Relaxed structures: Li2HOCl

In Li2HOCl, every O atom was replaced by S or Se. Each began in the structure of Li2HOCl, and the atoms and the lattice relaxed within its symmetry.

Li2HOCl (Pnma), relaxed in PBEsol (VASP):
{"group": "Pnma", "cell": {"a": 9.649, "b": 5.41, "c": 5.544}, "sites": [["Cl", "4c", 0.2024, 0.25, 0.1005], ["H", "4c", 0.0631, 0.25, 0.7741], ["Li", "8d", 0.1172, 0.5003, 0.4258], ["O", "4c", 0.0227, 0.25, 0.6113]]}

Li2HOCl (Pnma), relaxed in PBE (CP2K):
{"group": "Pnma", "cell": {"a": 9.872, "b": 5.533, "c": 5.612}, "sites": [["Cl", "4c", 0.2038, 0.25, 0.1044], ["H", "4c", 0.0577, 0.25, 0.7703], ["Li", "8d", 0.118, 0.5003, 0.4289], ["O", "4c", 0.0208, 0.25, 0.6078]]}

Li2HSeCl (Imma), relaxed in PBE (CP2K):
{"group": "Imma", "cell": {"a": 6.521, "b": 10.926, "c": 5.87}, "sites": [["Cl", "4a", 0, 0, 0], ["H", "4e", 0, 0.25, 0.6886], ["Li", "8g", 0.25, 0.0962, 0.25], ["Se", "4e", 0, 0.25, 0.437]]}
